Relaxed structures: ScRuB

In ScRuB, every Sc atom was replaced by Y, Zr or Lu. Each began in the structure of ScRuB, and the atoms and the lattice relaxed within its symmetry.

ZrRuB (P-62m), relaxed in PBEsol (VASP):
{"group": "P-62m", "cell": {"a": 6.507, "c": 3.19}, "sites": [["B", "1a", 0, 0, 0], ["B", "2d", "1/3", "2/3", 0.5], ["Ru", "3g", 0, 0.7554, 0.5], ["Zr", "3f", 0, 0.4086, 0]]}

YRuB (P-62m), held on the lattice of ScRuB, relaxed in PBEsol (VASP):
{"group": "P-62m", "cell": {"a": 6.409, "c": 3.175}, "sites": [["B", "1a", 0, 0, 0], ["B", "2d", "1/3", "2/3", 0.5], ["Ru", "3g", 0, 0.7535, 0.5], ["Y", "3f", 0, 0.3999, 0]]}
